Relaxed structures: MoCo

In MoCo, every Mo atom was replaced by Fe, Nb or W. Each began in the structure of MoCo, and the atoms and the lattice relaxed within its symmetry.

MoCo (Pmma), relaxed in rVV10 (our DFT code):
{"group": "Pmma", "cell": {"a": 4.288, "b": 2.662, "c": 4.622}, "sites": [["Co", "2f", 0.25, 0.5, 0.3307], ["Mo", "2e", 0.25, 0, 0.8162]]}

MoCo (Pmma), relaxed in mBEEF (VASP):
{"group": "Pmma", "cell": {"a": 4.207, "b": 2.596, "c": 4.547}, "sites": [["Co", "2f", 0.25, 0.5, 0.3315], ["Mo", "2e", 0.25, 0, 0.8158]]}

MoCo (Pmma), relaxed in HISS (our DFT code):
{"group": "Pmma", "cell": {"a": 4.192, "b": 2.575, "c": 4.54}, "sites": [["Co", "2f", 0.25, 0.5, 0.3326], ["Mo", "2e", 0.25, 0, 0.8125]]}

FeCo (P4/mmm), spin-polarized, relaxed in r2SCAN (our DFT code):
{"group": "P4/mmm", "cell": {"a": 2.837, "c": 2.838}, "sites": [["Co", "1d", 0.5, 0.5, 0.5], ["Fe", "1a", 0, 0, 0]]}

FeCo (started in P4/mmm), spin-polarized, relaxed in PBEsol (VASP):
{"group": "Pm-3m", "cell": {"a": 2.798}, "sites": [["Co", "1b", 0.5, 0.5, 0.5], ["Fe", "1a", 0, 0, 0]]}

FeCo (P4/mmm), spin-polarized, relaxed in rVV10 (our DFT code):
{"group": "P4/mmm", "cell": {"a": 2.856, "c": 2.852}, "sites": [["Co", "1d", 0.5, 0.5, 0.5], ["Fe", "1a", 0, 0, 0]]}

FeCo (P4/mmm), spin-polarized, relaxed in mBEEF (VASP):
{"group": "P4/mmm", "cell": {"a": 2.831, "c": 2.834}, "sites": [["Co", "1d", 0.5, 0.5, 0.5], ["Fe", "1a", 0, 0, 0]]}

FeCo (P4/mmm), spin-polarized, relaxed in r2SCAN+rVV10 (our DFT code):
{"group": "P4/mmm", "cell": {"a": 2.828, "c": 2.829}, "sites": [["Co", "1d", 0.5, 0.5, 0.5], ["Fe", "1a", 0, 0, 0]]}

FeCo (started in P4/mmm), spin-polarized, relaxed in HSE06 (our DFT code):
{"group": "Pm-3m", "cell": {"a": 2.868}, "sites": [["Co", "1b", 0.5, 0.5, 0.5], ["Fe", "1a", 0, 0, 0]]}

FeCo (P4/mmm), spin-polarized, relaxed in HISS (our DFT code):
{"group": "P4/mmm", "cell": {"a": 2.868, "c": 2.867}, "sites": [["Co", "1d", 0.5, 0.5, 0.5], ["Fe", "1a", 0, 0, 0]]}

NbCo (Pmma), unstable to distortion according to a learned potential, relaxed in rVV10 (our DFT code):
{"group": "Pmma", "cell": {"a": 4.408, "b": 2.787, "c": 4.7}, "sites": [["Co", "2f", 0.25, 0.5, 0.3101], ["Nb", "2e", 0.25, 0, 0.7835]]}

NbCo (Pmma), unstable to distortion according to a learned potential, relaxed in mBEEF (VASP):
{"group": "Pmma", "cell": {"a": 4.32, "b": 2.697, "c": 4.681}, "sites": [["Co", "2f", 0.25, 0.5, 0.3168], ["Nb", "2e", 0.25, 0, 0.7839]]}

WCo (Pmma), relaxed in rVV10 (our DFT code):
{"group": "Pmma", "cell": {"a": 4.319, "b": 2.686, "c": 4.61}, "sites": [["Co", "2f", 0.25, 0.5, 0.3271], ["W", "2e", 0.25, 0, 0.8134]]}

WCo (Pmma), relaxed in mBEEF (VASP):
{"group": "Pmma", "cell": {"a": 4.224, "b": 2.611, "c": 4.528}, "sites": [["Co", "2f", 0.25, 0.5, 0.3283], ["W", "2e", 0.25, 0, 0.8141]]}

WCo (Pmma), relaxed in HISS (our DFT code):
{"group": "Pmma", "cell": {"a": 4.23, "b": 2.611, "c": 4.528}, "sites": [["Co", "2f", 0.25, 0.5, 0.328], ["W", "2e", 0.25, 0, 0.8096]]}
